Crystal record: Sc6AlSnC2 (Fm-3m)

This crystal was modelled from Sc3AlC (Pm-3m) by replacing 50% of the Al by Sn in an ordered pattern.

Method
Structure relaxed by r2SCAN in the program VASP. Relaxed separately: PBEsol (VASP).

Computing times, on virtual CPUs of a shared Intel Xeon server
Method | k-points | One run
r2SCAN (VASP) | 6×6×6 | not given
PBEsol (VASP) | 6×6×6 | not given
rSCAN (GPAW) | 6×6×6 | 7.7 min on 4 CPUs
TM (VASP) | 6×6×6 | not given
HSE06 (VASP) | 6×6×6 | not given
M06-SX (VASP) | 6×6×6 | not given
One run is the wall time to compute the 10-atom cell from scratch, at fixed geometry with those k-points, plus any analysis of its bands, orbitals and charges, which differs between methods. HSE06 (VASP) takes its exact exchange from every second k-point along each axis. M06-SX (VASP) takes its exact exchange from every second k-point along each axis.

The formation energy's elemental references include diamond-cubic C. The thermal expansion is from quasi-harmonic theory to first order, for the perfect crystal. Against 74 measured crystals, r2SCAN's mean coefficient was typically 10% off, and one time in ten 30% or more. PBEsol's was no worse, at 9% and 21%. The phonons were computed in supercells, with k-meshes of their own and a smearing of 0.3 eV. The learned potential's expansion is only a rough guide: typically 10% off PBEsol's, and at times a third or more. A metal's electrons add a small part, which the learned potential leaves out. The heat capacity is that of harmonic phonons and any free electrons at the static lattice, with the work of expansion. Against 65 measured crystals, the heat capacity in r2SCAN or PBEsol was typically 1.5% off, and one time in ten 5% or more.

Properties
Formation energy (eV/atom): r2SCAN gives −0.845, PBEsol gives −0.757
Volume per atom (Å³): r2SCAN gives 18.44, PBEsol gives 17.93
Mean linear thermal expansion coefficient at 300 K (10⁻⁶/K): r2SCAN gives 7.62, PBEsol gives 7.67
Heat capacity at constant pressure at 300 K (J/(K·mol of atoms)): r2SCAN gives 21.7, PBEsol gives 21.8

It has no band gap in r2SCAN, and the states at the Fermi level are mainly Sc d. It has none in HSE06 or M06-SX either.

Stability
At 0 K, r2SCAN finds no imaginary vibration at the zone centre. Its r2SCAN energy of mixing from Sc3AlC and Sc3SnC in the Pm-3m structure is −17 meV/atom.

Structure
{"space_group": "Fm-3m (No. 225)", "abc_angstrom": [9.035, 9.035, 9.035], "angles": [90, 90, 90], "sites": [["C", "8c", 0.25, 0.25, 0.25], ["Sn", "4a", 0, 0, 0], ["Al", "4b", 0, 0, 0.5], ["Sc", "24d", 0, 0.25, 0.25]]}